Relaxed structures: Cd2SeTe

Films of Cd2SeTe with (100) faces were cut to different thicknesses. Each has the bulk's composition, and bare surfaces. Indices refer to the conventional cell of the ordered crystal (Pmn21). On the cubic axes of the simpler crystal in which Se and Te aren't told apart, (100) is of the type {110}. The in-plane lattice was held at the bulk's, and all atoms relaxed.

The (100) surface of Cd2SeTe (Pmn21), 4.5 Å film, relaxed in r2SCAN (VASP):
8
Lattice="8.9935 0 0 0 6.3166 0 0 0 15.2294" pbc="T T F"
Te 3.369 4.502 6.125
Se 7.879 4.494 6.388
Cd 1.08 3.363 7.242
Cd 5.669 3.432 7.299
Cd 3.324 0.274 7.93
Cd 7.914 0.205 7.988
Se 1.115 1.336 8.842
Te 5.624 1.343 9.105

The (100) surface of Cd2SeTe (Pmn21), 4.5 Å film, relaxed in PBEsol (GPAW):
8
Lattice="8.8837 0 0 0 6.2407 0 0 0 15.2294" pbc="T T F"
Te 3.323 4.454 6.143
Se 7.787 4.442 6.375
Cd 1.066 3.315 7.25
Cd 5.601 3.391 7.291
Cd 3.282 0.27 7.938
Cd 7.818 0.194 7.979
Se 1.097 1.322 8.854
Te 5.561 1.334 9.086

The (100) surface of Cd2SeTe (Pmn21), 4.5 Å film, relaxed in LDA (SIESTA):
8
Lattice="8.8574 0 0 0 6.2146 0 0 0 15.2294" pbc="T T F"
Te 3.31 4.426 6.124
Se 7.766 4.415 6.338
Cd 1.061 3.307 7.287
Cd 5.585 3.388 7.32
Cd 7.796 0.2 7.943
Cd 3.273 0.281 7.91
Se 1.092 1.308 8.892
Te 5.547 1.319 9.106

The (100) surface of Cd2SeTe (Pmn21), 6.7 Å film, relaxed in r2SCAN (VASP):
12
Lattice="8.9935 0 0 0 6.3166 0 0 0 17.4588" pbc="T T F"
Te 3.316 4.756 6.209
Se 7.934 4.698 6.406
Cd 5.686 3.505 6.911
Cd 1.071 3.32 6.976
Se 1.092 1.36 8.729
Te 5.65 1.379 8.729
Cd 7.954 5.996 8.729
Cd 3.284 6.08 8.729
Cd 1.071 3.32 10.483
Cd 5.686 3.505 10.548
Se 7.934 4.698 11.052
Te 3.316 4.756 11.25

The (100) surface of Cd2SeTe (Pmn21), 6.7 Å film, relaxed in PBEsol (GPAW):
12
Lattice="8.8837 0 0 0 6.2407 0 0 0 17.4588" pbc="T T F"
Te 3.277 4.704 6.237
Se 7.837 4.65 6.417
Cd 5.616 3.465 6.949
Cd 1.06 3.287 7.015
Se 1.077 1.33 8.729
Te 5.581 1.352 8.729
Cd 7.851 5.912 8.729
Cd 3.247 6 8.729
Cd 1.06 3.287 10.444
Cd 5.616 3.465 10.509
Se 7.837 4.65 11.042
Te 3.277 4.704 11.222

The (100) surface of Cd2SeTe (Pmn21), 6.7 Å film, relaxed in LDA (SIESTA):
12
Lattice="8.8574 0 0 0 6.2146 0 0 0 17.4588" pbc="T T F"
Te 3.265 4.705 6.224
Se 7.817 4.653 6.4
Cd 1.057 3.268 7.02
Cd 5.599 3.451 6.959
Se 1.074 1.306 8.729
Te 5.564 1.331 8.729
Cd 7.829 5.867 8.729
Cd 3.236 5.952 8.729
Cd 1.057 3.268 10.439
Cd 5.599 3.451 10.5
Se 7.817 4.653 11.059
Te 3.265 4.705 11.235

The (100) surface of Cd2SeTe (Pmn21), 8.9 Å film, relaxed in r2SCAN (VASP):
16
Lattice="8.9935 0 0 0 6.3166 0 0 0 19.6882" pbc="T T F"
Te 3.312 4.715 6.121
Se 7.943 4.689 6.371
Cd 5.683 3.576 7.015
Cd 1.078 3.384 7.122
Cd 3.283 6.231 8.484
Cd 7.952 6.112 8.573
Se 1.086 1.423 8.844
Te 5.656 1.453 8.814
Se 7.908 4.581 10.845
Te 3.338 4.611 10.874
Cd 1.041 2.954 11.115
Cd 5.711 3.072 11.205
Cd 7.916 0.226 12.567
Cd 3.31 0.418 12.673
Se 1.051 1.531 13.317
Te 5.682 1.557 13.567

The (100) surface of Cd2SeTe (Pmn21), 8.9 Å film, relaxed in PBEsol (GPAW):
16
Lattice="8.8837 0 0 0 6.2407 0 0 0 19.6882" pbc="T T F"
Te 3.272 4.661 6.165
Se 7.847 4.638 6.393
Cd 5.615 3.534 7.059
Cd 1.066 3.351 7.168
Cd 3.247 6.153 8.504
Cd 7.85 6.034 8.585
Te 5.586 1.433 8.832
Se 1.072 1.4 8.861
Se 7.812 4.52 10.827
Te 3.298 4.553 10.856
Cd 1.034 2.913 11.103
Cd 5.637 3.032 11.185
Cd 7.818 0.23 12.52
Cd 3.269 0.414 12.629
Se 1.037 1.518 13.295
Te 5.612 1.541 13.523

The (100) surface of Cd2SeTe (Pmn21), 8.9 Å film, relaxed in LDA (SIESTA):
16
Lattice="8.8574 0 0 0 6.2146 0 0 0 19.6882" pbc="T T F"
Te 3.259 4.643 6.148
Se 7.822 4.628 6.372
Cd 5.596 3.526 7.102
Cd 1.06 3.345 7.205
Cd 3.235 6.125 8.481
Cd 7.826 6.006 8.569
Se 1.068 1.384 8.891
Te 5.567 1.416 8.864
Te 3.29 4.524 10.824
Se 7.79 4.491 10.797
Cd 1.032 2.898 11.119
Cd 5.622 3.017 11.207
Cd 7.798 0.237 12.483
Cd 3.262 0.419 12.586
Se 1.035 1.521 13.316
Te 5.598 1.536 13.54
